Relaxed structures: In2Al3P5

Films of In2Al3P5 with (11-20) faces were cut to different thicknesses. Each has the bulk's composition, and bare surfaces. Indices refer to the conventional cell of the ordered crystal (R3m). On the cubic axes of the simpler crystal in which Al and In aren't told apart, (11-20) is of the type {110}. The in-plane lattice was held at the bulk's, and all atoms relaxed.

In2Al3P5 (R3m), relaxed in PBEsol (VASP):
{"group": "R3m", "cell": {"a": 3.981, "c": 48.854}, "sites": [["Al", "3a", 0, 0, 0.2], ["Al", "3a", 0, 0, 0.597], ["Al", "3a", 0, 0, 0.8031], ["In", "3a", 0, 0, 0.402], ["In", "3a", 0, 0, 0.9974], ["P", "3a", 0, 0, 0.1514], ["P", "3a", 0, 0, 0.3504], ["P", "3a", 0, 0, 0.5484], ["P", "3a", 0, 0, 0.755], ["P", "3a", 0, 0, 0.9453]]}

The (11-20) surface of In2Al3P5 (R3m), 4.0 Å film, relaxed in PBEsol (VASP):
20
Lattice="16.4455 0.0001 0 -0.9637 6.8281 0 0 0 14.9931" pbc="T T F"
P 15.283 1.219 6.13
P 11.295 5.165 6.165
P 8.55 2.492 6.402
P 1.93 4.035 6.376
P 4.747 6.672 6.411
In 13.09 0.497 7.134
In -0.312 3.304 7.239
Al 9.292 4.56 7.194
Al 6.491 1.861 7.277
Al 2.69 6.043 7.292
Al 3.172 2.629 7.7
Al 6.01 5.275 7.717
Al 9.774 1.146 7.8
In -0.794 6.718 7.752
In 12.608 3.911 7.858
P 2.412 0.621 8.615
P 5.228 3.258 8.582
P 8.068 5.906 8.591
P 11.777 1.751 8.828
P 14.802 4.633 8.861

The (11-20) surface of In2Al3P5 (R3m), 6.0 Å film, relaxed in PBEsol (VASP):
30
Lattice="16.4455 0.0001 0 -0.9637 6.8281 0 0 0 16.9837" pbc="T T F"
P 15.505 0.986 6.145
P 11.391 5.005 6.16
P 8.658 2.367 6.393
P 2.146 3.854 6.381
P 4.907 6.521 6.403
In 13.099 0.505 6.709
In -0.28 3.318 6.768
Al 9.233 4.573 6.909
Al 6.463 1.879 6.959
Al 2.704 6.042 6.965
In 16.326 0.23 8.492
P 2.45 0.571 8.492
Al 9.424 1.487 8.491
P 11.793 1.753 8.491
Al 2.88 2.966 8.492
P 5.259 3.239 8.491
In 12.243 4.245 8.491
P 14.791 4.585 8.492
Al 5.694 5.624 8.491
P 8.076 5.918 8.491
Al 6.463 1.879 10.023
Al 2.704 6.042 10.019
Al 9.233 4.573 10.073
In -0.28 3.317 10.216
In 13.097 0.505 10.274
P 8.658 2.367 10.589
P 2.146 3.854 10.602
P 4.907 6.52 10.58
P 15.504 0.986 10.839
P 11.39 5.005 10.822

The (11-20) surface of In2Al3P5 (R3m), 8.0 Å film, relaxed in PBEsol (VASP):
40
Lattice="16.4455 0.0001 0 -0.9637 6.8281 0 0 0 18.9743" pbc="T T F"
P 15.496 0.995 6.052
P 11.367 5.012 6.091
P 8.637 2.372 6.423
P 2.177 3.849 6.398
P 4.909 6.523 6.435
In 13.135 0.458 6.775
In -0.219 3.25 6.863
Al 9.278 4.541 7.018
Al 6.491 1.838 7.122
Al 2.754 5.994 7.119
In 16.39 0.146 8.291
In 12.357 4.164 8.283
Al 9.492 1.422 8.404
Al 2.921 2.894 8.425
Al 5.757 5.562 8.415
P 11.838 1.711 8.518
P 14.864 4.529 8.523
P 2.473 0.527 8.56
P 5.285 3.202 8.587
P 8.12 5.876 8.561
P 8.601 2.462 10.412
P 1.992 3.941 10.414
P 4.803 6.617 10.386
P 15.346 1.115 10.45
P 11.357 5.125 10.455
Al 2.439 6.308 10.549
Al 6.239 2.147 10.559
Al 9.011 4.836 10.569
In 12.839 0.75 10.69
In 15.909 3.56 10.682
Al 3.236 2.581 11.854
Al 6.009 5.252 11.851
Al 9.76 1.127 11.956
In -0.701 6.664 12.111
In 12.653 3.873 12.198
P 5.391 3.109 12.539
P 2.659 0.435 12.575
P 8.155 5.786 12.55
P 11.848 1.599 12.883
P 15.014 4.409 12.921
